Relaxed structures: SiO2

Biaxial strain was applied to SiO2 in the (010) plane. Positive strain is tensile. The atoms and the rest of the lattice relaxed, so that the only stress is the imposed one.

SiO2 (C2/c), relaxed in vdW-DF3-opt1 (Quantum ESPRESSO):
{"group": "C2/c", "cell": {"a": 7.147, "b": 12.438, "c": 7.131, "beta": 119.27}, "sites": [["O", "4d", 0.25, 0.25, 0.5], ["O", "4e", 0, 0.3627, 0.75], ["O", "8f", 0.076, 0.1232, 0.067], ["O", "8f", 0.2015, 0.4616, 0.4744], ["O", "8f", 0.2382, 0.3519, 0.1726], ["Si", "8f", 0.1826, 0.1407, 0.5717], ["Si", "8f", 0.2153, 0.4078, 0.9572]]}

SiO2 (C2/c), -1% biaxial strain in the (010) plane, relaxed in r2SCAN (our DFT code):
{"group": "C2/c", "cell": {"a": 7.077, "b": 12.452, "c": 7.063, "beta": 119.56}, "sites": [["O", "4d", 0.25, 0.25, 0.5], ["O", "4e", 0, 0.3645, 0.75], ["O", "8f", 0.0763, 0.1233, 0.0665], ["O", "8f", 0.2037, 0.4618, 0.4759], ["O", "8f", 0.2375, 0.3533, 0.1733], ["Si", "8f", 0.1833, 0.1408, 0.5704], ["Si", "8f", 0.2159, 0.4087, 0.9583]]}

SiO2 (C2/c), -1% biaxial strain in the (010) plane, relaxed in PBEsol (our DFT code):
{"group": "C2/c", "cell": {"a": 7.105, "b": 12.496, "c": 7.087, "beta": 119.61}, "sites": [["O", "4d", 0.25, 0.25, 0.5], ["O", "4e", 0, 0.3644, 0.75], ["O", "8f", 0.0768, 0.1232, 0.0679], ["O", "8f", 0.2031, 0.4614, 0.4765], ["O", "8f", 0.2376, 0.3529, 0.173], ["Si", "8f", 0.1829, 0.1407, 0.5704], ["Si", "8f", 0.2161, 0.4091, 0.9583]]}

SiO2 (C2/c), -1% biaxial strain in the (010) plane, relaxed in vdW-DF3-opt1 (Quantum ESPRESSO):
{"group": "C2/c", "cell": {"a": 7.075, "b": 12.494, "c": 7.059, "beta": 119.27}, "sites": [["O", "4d", 0.25, 0.25, 0.5], ["O", "4e", 0, 0.3614, 0.75], ["O", "8f", 0.0764, 0.1204, 0.0729], ["O", "8f", 0.1963, 0.4616, 0.4733], ["O", "8f", 0.2418, 0.3516, 0.174], ["Si", "8f", 0.1835, 0.14, 0.5695], ["Si", "8f", 0.2153, 0.4086, 0.9567]]}

SiO2 (C2/c), -0.5% biaxial strain in the (010) plane, relaxed in r2SCAN (our DFT code):
{"group": "C2/c", "cell": {"a": 7.112, "b": 12.428, "c": 7.098, "beta": 119.56}, "sites": [["O", "4d", 0.25, 0.25, 0.5], ["O", "4e", 0, 0.3654, 0.75], ["O", "8f", 0.076, 0.1248, 0.0631], ["O", "8f", 0.2068, 0.4617, 0.477], ["O", "8f", 0.2352, 0.3535, 0.1726], ["Si", "8f", 0.1828, 0.1412, 0.5714], ["Si", "8f", 0.2159, 0.4084, 0.9588]]}

SiO2 (C2/c), -0.5% biaxial strain in the (010) plane, relaxed in PBEsol (our DFT code):
{"group": "C2/c", "cell": {"a": 7.141, "b": 12.474, "c": 7.123, "beta": 119.61}, "sites": [["O", "4d", 0.25, 0.25, 0.5], ["O", "4e", 0, 0.3654, 0.75], ["O", "8f", 0.0766, 0.1248, 0.0643], ["O", "8f", 0.2064, 0.4614, 0.4778], ["O", "8f", 0.2349, 0.3531, 0.1722], ["Si", "8f", 0.1825, 0.1411, 0.5714], ["Si", "8f", 0.2161, 0.4088, 0.9589]]}

SiO2 (C2/c), -0.5% biaxial strain in the (010) plane, relaxed in vdW-DF3-opt1 (Quantum ESPRESSO):
{"group": "C2/c", "cell": {"a": 7.111, "b": 12.465, "c": 7.095, "beta": 119.27}, "sites": [["O", "4d", 0.25, 0.25, 0.5], ["O", "4e", 0, 0.3619, 0.75], ["O", "8f", 0.0761, 0.1217, 0.0701], ["O", "8f", 0.1987, 0.4616, 0.4737], ["O", "8f", 0.2402, 0.3517, 0.1733], ["Si", "8f", 0.1831, 0.1403, 0.5706], ["Si", "8f", 0.2153, 0.4082, 0.9569]]}

SiO2 (C2/c), +0.5% biaxial strain in the (010) plane, relaxed in r2SCAN (our DFT code):
{"group": "C2/c", "cell": {"a": 7.184, "b": 12.367, "c": 7.17, "beta": 119.56}, "sites": [["O", "4c", 0.25, 0.25, 0], ["O", "4e", 0, 0.3665, 0.25], ["O", "8f", 0.0757, 0.1275, 0.5579], ["O", "8f", 0.2117, 0.4617, 0.9774], ["O", "8f", 0.233, 0.3538, 0.6716], ["Si", "8f", 0.1817, 0.1418, 0.0735], ["Si", "8f", 0.216, 0.4077, 0.459]]}

SiO2 (C2/c), +0.5% biaxial strain in the (010) plane, relaxed in PBEsol (our DFT code):
{"group": "C2/c", "cell": {"a": 7.212, "b": 12.409, "c": 7.194, "beta": 119.61}, "sites": [["O", "4c", 0.25, 0.25, 0], ["O", "4e", 0, 0.3664, 0.25], ["O", "8f", 0.0763, 0.1275, 0.5593], ["O", "8f", 0.2112, 0.4614, 0.9779], ["O", "8f", 0.2331, 0.3534, 0.6713], ["Si", "8f", 0.1814, 0.1418, 0.0735], ["Si", "8f", 0.2163, 0.408, 0.459]]}

SiO2 (C2/c), +0.5% biaxial strain in the (010) plane, relaxed in vdW-DF3-opt1 (Quantum ESPRESSO):
{"group": "C2/c", "cell": {"a": 7.182, "b": 12.411, "c": 7.166, "beta": 119.27}, "sites": [["O", "4c", 0.25, 0.25, 0], ["O", "4e", 0, 0.3632, 0.25], ["O", "8f", 0.0757, 0.1245, 0.5642], ["O", "8f", 0.2038, 0.4616, 0.9748], ["O", "8f", 0.2367, 0.352, 0.672], ["Si", "8f", 0.1822, 0.141, 0.0728], ["Si", "8f", 0.2153, 0.4075, 0.4574]]}

SiO2 (C2/c), +1% biaxial strain in the (010) plane, relaxed in r2SCAN (our DFT code):
{"group": "C2/c", "cell": {"a": 7.22, "b": 12.337, "c": 7.205, "beta": 119.56}, "sites": [["O", "4c", 0.25, 0.25, 0], ["O", "4e", 0, 0.3671, 0.25], ["O", "8f", 0.0755, 0.1288, 0.5551], ["O", "8f", 0.2142, 0.4618, 0.9776], ["O", "8f", 0.2319, 0.354, 0.6711], ["Si", "8f", 0.1811, 0.1422, 0.0745], ["Si", "8f", 0.2161, 0.4073, 0.4592]]}

SiO2 (C2/c), +1% biaxial strain in the (010) plane, relaxed in PBEsol (our DFT code):
{"group": "C2/c", "cell": {"a": 7.248, "b": 12.38, "c": 7.23, "beta": 119.61}, "sites": [["O", "4c", 0.25, 0.25, 0], ["O", "4e", 0, 0.3671, 0.25], ["O", "8f", 0.0761, 0.129, 0.5563], ["O", "8f", 0.2141, 0.4614, 0.9784], ["O", "8f", 0.2316, 0.3537, 0.6707], ["Si", "8f", 0.1808, 0.1422, 0.0746], ["Si", "8f", 0.2163, 0.4076, 0.4593]]}

SiO2 (C2/c), +1% biaxial strain in the (010) plane, relaxed in vdW-DF3-opt1 (Quantum ESPRESSO):
{"group": "C2/c", "cell": {"a": 7.218, "b": 12.383, "c": 7.202, "beta": 119.27}, "sites": [["O", "4c", 0.25, 0.25, 0], ["O", "4e", 0, 0.364, 0.25], ["O", "8f", 0.0756, 0.1259, 0.5614], ["O", "8f", 0.2067, 0.4616, 0.9752], ["O", "8f", 0.2353, 0.3522, 0.6715], ["Si", "8f", 0.1816, 0.1414, 0.0738], ["Si", "8f", 0.2154, 0.4071, 0.4576]]}

SiO2 (C2/c), +1% biaxial strain in the (010) plane, other dimensions held, relaxed in r2SCAN (our DFT code):
{"group": "C2/c", "cell": {"a": 7.22, "b": 12.396, "c": 7.205, "beta": 119.56}, "sites": [["O", "4c", 0.25, 0.25, 0], ["O", "4e", 0, 0.3687, 0.25], ["O", "8f", 0.0757, 0.1293, 0.5542], ["O", "8f", 0.2162, 0.4617, 0.9794], ["O", "8f", 0.2305, 0.3547, 0.6711], ["Si", "8f", 0.1811, 0.1423, 0.0741], ["Si", "8f", 0.2163, 0.4079, 0.4599]]}

SiO2 (C2/c), +1% biaxial strain in the (010) plane, other dimensions held, relaxed in PBEsol (our DFT code):
{"group": "C2/c", "cell": {"a": 7.248, "b": 12.439, "c": 7.23, "beta": 119.61}, "sites": [["O", "4c", 0.25, 0.25, 0], ["O", "4e", 0, 0.3687, 0.25], ["O", "8f", 0.0763, 0.1296, 0.5552], ["O", "8f", 0.2163, 0.4614, 0.9802], ["O", "8f", 0.2301, 0.3544, 0.6707], ["Si", "8f", 0.1808, 0.1423, 0.0742], ["Si", "8f", 0.2166, 0.4082, 0.46]]}

SiO2 (C2/c), +1% biaxial strain in the (010) plane, other dimensions held, relaxed in vdW-DF3-opt1 (Quantum ESPRESSO):
{"group": "C2/c", "cell": {"a": 7.218, "b": 12.437, "c": 7.202, "beta": 119.27}, "sites": [["O", "4c", 0.25, 0.25, 0], ["O", "4e", 0, 0.3652, 0.25], ["O", "8f", 0.0757, 0.1262, 0.5608], ["O", "8f", 0.2079, 0.4615, 0.9764], ["O", "8f", 0.2343, 0.3527, 0.6715], ["Si", "8f", 0.1817, 0.1415, 0.0735], ["Si", "8f", 0.2156, 0.4077, 0.4581]]}
